Relaxed structures: Zr3Ir2AuAl3

Films of Zr3Ir2AuAl3 with (10-10) faces were cut to different thicknesses. Each has the bulk's composition, and bare surfaces. Indices refer to the conventional cell of the ordered crystal (P-62m). The in-plane lattice was held at the bulk's, and all atoms relaxed.

Zr3Ir2AuAl3 (P-62m), relaxed in PBEsol:
{"group": "P-62m", "cell": {"a": 7.26, "c": 3.429}, "sites": [["Al", "3g", 0, 0.7271, 0.5], ["Au", "1a", 0, 0, 0], ["Ir", "2d", "1/3", "2/3", 0.5], ["Zr", "3f", 0, 0.4005, 0]]}

The (10-10) surface of Zr3Ir2AuAl3 (P-62m), 6.3 Å film, relaxed in r2SCAN:
9
Lattice="7.2841 0 0 0 3.469 0 0 0 18.0385" pbc="T T F"
Zr 5.258 0 6.622
Al 2.613 1.735 7.077
Ir 7.242 1.735 7.1
Zr 0.706 0 9.019
Au 3.588 0 9.019
Al 5.542 1.735 9.019
Ir 7.242 1.735 10.939
Al 2.613 1.735 10.962
Zr 5.258 0 11.416

The (10-10) surface of Zr3Ir2AuAl3 (P-62m), 6.3 Å film, relaxed in PBEsol:
9
Lattice="7.2584 0 0 0 3.4305 0 0 0 18.0385" pbc="T T F"
Zr 5.242 0 6.639
Al 2.597 1.715 7.067
Ir 7.22 1.715 7.099
Zr 0.705 0 9.019
Au 3.57 0 9.019
Al 5.527 1.715 9.019
Ir 7.22 1.715 10.94
Al 2.597 1.715 10.971
Zr 5.242 0 11.4

The (10-10) surface of Zr3Ir2AuAl3 (P-62m), 12.6 Å film, relaxed in r2SCAN:
18
Lattice="7.2841 0 0 0 3.469 0 0 0 24.3247" pbc="T T F"
Zr 5.278 0 6.63
Al 2.61 1.735 7.06
Ir 7.231 1.735 7.097
Zr 0.71 0 8.995
Au 3.61 0 8.976
Al 5.575 1.735 9.063
Al 2.668 1.735 10.716
Ir 0.002 1.735 11.092
Zr 5.095 0 11.563
Zr 1.453 0 12.761
Ir 3.644 1.735 13.232
Al 6.31 1.735 13.609
Zr 4.352 0 15.33
Au 7.252 0 15.349
Al 1.933 1.735 15.262
Ir 3.589 1.735 17.227
Al 6.252 1.735 17.265
Zr 1.636 0 17.695

The (10-10) surface of Zr3Ir2AuAl3 (P-62m), 12.6 Å film, relaxed in PBEsol:
18
Lattice="7.2584 0 0 0 3.4305 0 0 0 24.3247" pbc="T T F"
Zr 5.267 0 6.655
Al 2.595 1.715 7.06
Ir 7.216 1.715 7.112
Zr 0.711 0 9.011
Au 3.595 0 8.982
Al 5.564 1.715 9.075
Al 2.649 1.715 10.729
Ir 7.257 1.715 11.101
Zr 5.068 0 11.558
Zr 1.438 0 12.767
Ir 3.628 1.715 13.224
Al 6.278 1.715 13.596
Al 1.934 1.715 15.25
Zr 4.341 0 15.314
Au 7.224 0 15.343
Ir 3.587 1.715 17.213
Al 6.224 1.715 17.264
Zr 1.638 0 17.67

The (10-10) surface of Zr3Ir2AuAl3 (P-62m), 18.9 Å film, relaxed in r2SCAN:
27
Lattice="7.2841 0 0 0 3.469 0 0 0 30.6109" pbc="T T F"
Zr 5.284 0 6.612
Al 2.612 1.735 7.054
Ir 7.237 1.735 7.085
Zr 0.71 0 8.983
Au 3.611 0 8.964
Al 5.578 1.735 9.043
Al 2.657 1.735 10.698
Ir 7.279 1.735 11.095
Zr 5.085 0 11.531
Zr 1.47 0 12.755
Ir 3.647 1.735 13.212
Al 6.303 1.735 13.587
Zr 4.354 0 15.305
Au 7.278 0 15.305
Al 1.969 1.735 15.305
Al 6.303 1.735 17.024
Ir 3.647 1.735 17.399
Zr 1.47 0 17.856
Zr 5.085 0 19.08
Ir 7.279 1.735 19.516
Al 2.657 1.735 19.913
Zr 0.71 0 21.628
Au 3.611 0 21.646
Al 5.578 1.735 21.568
Ir 7.237 1.735 23.526
Al 2.612 1.735 23.557
Zr 5.284 0 23.999

The (10-10) surface of Zr3Ir2AuAl3 (P-62m), 18.9 Å film, relaxed in PBEsol:
27
Lattice="7.2584 0 0 0 3.4305 0 0 0 30.6109" pbc="T T F"
Zr 5.272 0 6.648
Al 2.598 1.715 7.066
Ir 7.221 1.715 7.111
Zr 0.714 0 9.01
Au 3.597 0 8.982
Al 5.567 1.715 9.068
Al 2.641 1.715 10.723
Ir 7.251 1.715 11.114
Zr 5.059 0 11.537
Zr 1.458 0 12.772
Ir 3.633 1.715 13.219
Al 6.272 1.715 13.584
Zr 4.345 0 15.305
Au 7.251 0 15.305
Al 1.971 1.715 15.305
Al 6.272 1.715 17.027
Ir 3.633 1.715 17.392
Zr 1.458 0 17.839
Zr 5.059 0 19.074
Ir 7.251 1.715 19.497
Al 2.641 1.715 19.888
Al 5.567 1.715 21.543
Zr 0.714 0 21.601
Au 3.597 0 21.629
Al 2.598 1.715 23.545
Ir 7.221 1.715 23.5
Zr 5.272 0 23.963
